Crystal record: RhPt3In (Cmcm)

The starting structure is a calculated one from the Alexandria database (agm005812978).

Method
We optimised the atoms and lattice with plane-wave r2SCAN in our DFT code, keeping the symmetry. We then ran the hybrid HSE06 (our DFT code) on the result. For comparison we relaxed it with PBEsol (our DFT code) and the machine-learned potential MACE-MPA-0.

Computing times, on virtual CPUs of a shared AMD EPYC server
Method | k-points | One run
r2SCAN (our DFT code) | 8×8×8 | 2.6 min on 1 CPU
r2SCAN (VASP) | 8×8×8 | not given
PBEsol (our DFT code) | 8×8×8 | 92 s on 1 CPU
OFR2 (VASP) | 8×8×8 | not given
r2SCAN+D3(BJ)-ATM (our DFT code) | 8×8×8 | 73 s on 1 CPU
HSE06 (our DFT code) | 8×8×8 | 2.3 min on 16 CPUs
HSE12 (our DFT code) | 8×8×8 | 94 s on 16 CPUs
MACE-MPA-0 | n/a | under 1 s on 1 CPU
One run is the wall time to compute the 10-atom cell from scratch, at fixed geometry with those k-points, plus any analysis of its bands, orbitals and charges, which differs between methods.

HSE06 tends to make a metal's bands too wide and its moments too large, so a GGA is often nearer to measurement. The density of states is a broadened average over interpolated bands, and can be 20% or more from the value at the Fermi level itself.

Structure
{"space_group": "Cmcm (No. 63)", "abc_angstrom": [3.944, 20.043, 3.976], "angles": [90, 90, 90], "sites": [["Rh", "4c", 0, 0.1503, 0.75], ["In", "4c", 0, 0.6486, 0.25], ["Pt", "4c", 0, 0.4482, 0.25], ["Pt", "4c", 0, 0.2513, 0.25], ["Pt", "4c", 0, 0.0485, 0.25]]}

Properties
Property | r2SCAN | HSE06 | PBEsol | MACE-MPA-0
Formation energy (eV/atom) | −0.286 | n/a | −0.230 | −0.232
Volume per atom (Å³) | 15.72 | n/a | 15.46 | 16.07
Bulk modulus (GPa) | n/a | n/a | 237 | 194
Density of states at E_F (states/eV per atom) | 0.92 | 0.63 | 0.99 | n/a
Shear modulus (GPa) | n/a | n/a | 75 | 58
Debye temperature from elasticity (K) | n/a | n/a | 281 | 248
Highest phonon at Γ (cm⁻¹) | n/a | n/a | 204 | 178

It has no band gap in r2SCAN, and the states at the Fermi level are mainly Pt d and Rh d. It has none in HSE06 or HSE12 either.

Experiment
A sample of this composition has been made, with a cell that fits Fm-3m (Dai et al., 2018).

Stability
At 0 K, PBEsol finds no imaginary vibration at the zone centre.